Orthorhombic Al4TaNb3O16 from first principles

This crystal was built from AlNbO4 (P2/m; itself made from SnO2 by substitution) by replacing 25% of the Nb by Ta in an ordered pattern.

The geometry is from r2SCAN (VASP, 520 eV cutoff) under symmetry constraints. Single-point runs followed with the hybrid HSE06@PBE (GPAW). Values from PBEsol (VASP) follow a separate relaxation.

Computing times, on virtual CPUs of a shared server
Method | k-points | One run
r2SCAN (VASP) | 4×4×4 | not given
r2SCAN (GPAW) | 4×4×4 | 37 min on 8 CPUs
PBEsol (VASP) | 4×4×4 | not given
mBJ (VASP) | 4×4×4 | not given
HSE06@PBE (GPAW) | 2×2×2 | 11 min on 4 CPUs
One run is the wall time to compute the 24-atom cell from scratch, at fixed geometry with those k-points, plus any analysis of its bands, orbitals and charges, which differs between methods.

data_Al4TaNb3O16
_symmetry_space_group_name_H-M 'Immm'
_symmetry_Int_Tables_number 71
_cell_length_a 6.38
_cell_length_b 6.491
_cell_length_c 11.95
_cell_angle_alpha 90
_cell_angle_beta 90
_cell_angle_gamma 90
loop_
_atom_site_label
_atom_site_fract_x
_atom_site_fract_y
_atom_site_fract_z
O1 0 0.2978 0.1247
O2 0 0.2984 0.3748
O3 0.1911 0 0.5
O4 0.1918 0 0.2503
O5 0.192 0 0
Al1 0 0 0.1252
Al2 0 0 0.3754
Ta1 0 0.5 0
Nb1 0.5 0 0.2496
Nb2 0.5 0 0

Property | Method and value
Band gap (eV) | r2SCAN gives 1.93, HSE06@PBE gives 3.46, PBEsol gives 1.49
Formation energy (eV/atom) | r2SCAN gives −3.111, PBEsol gives −2.911
Volume per atom (Å³) | r2SCAN gives 10.31, PBEsol gives 10.31
Harmonic-mean electron mass (m_e) | r2SCAN gives 0.945, PBEsol gives 0.857

In r2SCAN the gap is direct in this ordered cell; the valence edge is mainly O p; the conduction edge is mainly Nb d. mBJ in the program VASP disagrees on the harmonic-mean electron mass, giving 1.206 m_e.

At 0 K, the machine-learned potential MACE-MPA-0 finds it unstable, with imaginary vibration at the zone centre (down to 81i cm⁻¹).